Relaxed structures: IrBiO4

The outermost plane of Bi on both faces of a (001) film of IrBiO4 was replaced by P, As or Sb. The film has 24 atoms in its cell. They relaxed, at the in-plane lattice that an earlier step gave it.

A (001) film of IrBiO4, about 7 Å thick (on the ordered crystal's own axes), relaxed in PBEsol:
24
Lattice="7.5024 0 0 0 5.47 0 0 0 19.5482" pbc="T T F"
O 2.284 3.611 6.58
O 6.147 0 7.033
Bi 1.448 1.593 6.954
O 3.508 0.504 7.517
O 6.904 2.434 7.522
Ir 5.231 1.428 7.764
O 4.453 3.12 8.195
Ir 2.877 4.189 8.29
O 1.263 5.288 8.526
Bi 6.832 4.228 8.81
O 1.813 2.64 8.881
O 5.375 0.606 9.471
O 3.349 4.864 10.077
Bi 1.891 1.243 10.738
O 6.91 2.83 10.667
O 7.461 0.182 11.022
Ir 5.846 1.281 11.258
O 4.27 2.35 11.353
Ir 3.492 4.042 11.784
O 1.819 3.036 12.027
O 5.215 4.966 12.031
O 2.577 0 12.515
Bi 7.275 3.877 12.594
O 6.439 1.859 12.968

A (001) film of IrBiO4, about 7 Å thick (on the ordered crystal's own axes), with P for the outermost Bi, relaxed in PBEsol:
24
Lattice="7.5024 0 0 0 5.47 0 0 0 19.3885" pbc="T T F"
O 1.816 1.856 6.125
O 6.395 5.407 6.77
O 3.853 0.384 7.301
Ir 5.418 1.319 7.527
P 1.344 1.698 7.505
O 7.321 2.191 7.738
O 4.793 3.212 8.102
Ir 3.109 4.381 8.115
O 1.402 0.222 8.169
O 2.101 2.611 8.592
Bi 6.74 4.233 8.602
O 5.612 0.664 9.391
O 3.112 4.806 9.997
Bi 1.983 1.237 10.786
O 6.622 2.859 10.796
O 7.321 5.248 11.219
Ir 5.614 1.089 11.274
O 3.93 2.258 11.287
O 1.403 3.279 11.651
P 7.38 3.772 11.884
Ir 3.306 4.151 11.862
O 4.87 5.086 12.087
O 2.329 0.063 12.618
O 6.908 3.614 13.263

A (001) film of IrBiO4, about 7 Å thick (on the ordered crystal's own axes), with As for the outermost Bi, relaxed in PBEsol:
24
Lattice="7.5024 0 0 0 5.47 0 0 0 19.3885" pbc="T T F"
O 1.83 3.597 6.504
O 6.181 0.037 7.022
As 1.072 2.05 7.002
O 3.552 0.312 7.348
O 6.847 2.545 7.458
Ir 5.123 1.372 7.641
O 4.195 2.95 7.922
Ir 2.779 4.153 8.176
O 1.252 5.24 8.584
O 1.637 2.59 8.711
Bi 6.815 4.342 8.879
O 5.287 0.685 9.441
O 3.436 4.785 9.948
Bi 1.908 1.128 10.509
O 7.086 2.88 10.678
O 7.471 0.23 10.804
Ir 5.944 1.317 11.213
O 4.529 2.52 11.466
Ir 3.601 4.098 11.747
O 1.876 2.925 11.93
O 5.171 5.158 12.041
As 0.148 3.42 12.387
O 2.542 5.433 12.366
O 6.893 1.873 12.884

A (001) film of IrBiO4, about 7 Å thick (on the ordered crystal's own axes), with Sb for the outermost Bi, spin-polarized, relaxed in PBEsol:
24
Lattice="7.5024 0 0 0 5.47 0 0 0 19.3885" pbc="T T F"
O 2.285 3.477 6.535
O 6.051 5.439 6.899
Sb 1.479 1.605 7.008
O 3.452 0.525 7.477
O 6.959 2.344 7.536
Ir 5.208 1.409 7.67
O 4.477 3.129 8.124
Ir 2.862 4.167 8.223
O 1.24 5.251 8.412
Bi 6.786 4.222 8.672
O 1.857 2.561 8.815
O 5.394 0.595 9.381
O 3.33 4.875 10.008
O 6.866 2.909 10.574
Bi 1.937 1.248 10.717
O 7.483 0.219 10.976
Ir 5.862 1.304 11.166
O 4.246 2.341 11.265
Ir 3.515 4.061 11.719
O 1.764 3.126 11.852
O 5.271 4.945 11.912
Sb 7.244 3.865 12.38
O 2.672 0.031 12.489
O 6.438 1.993 12.853
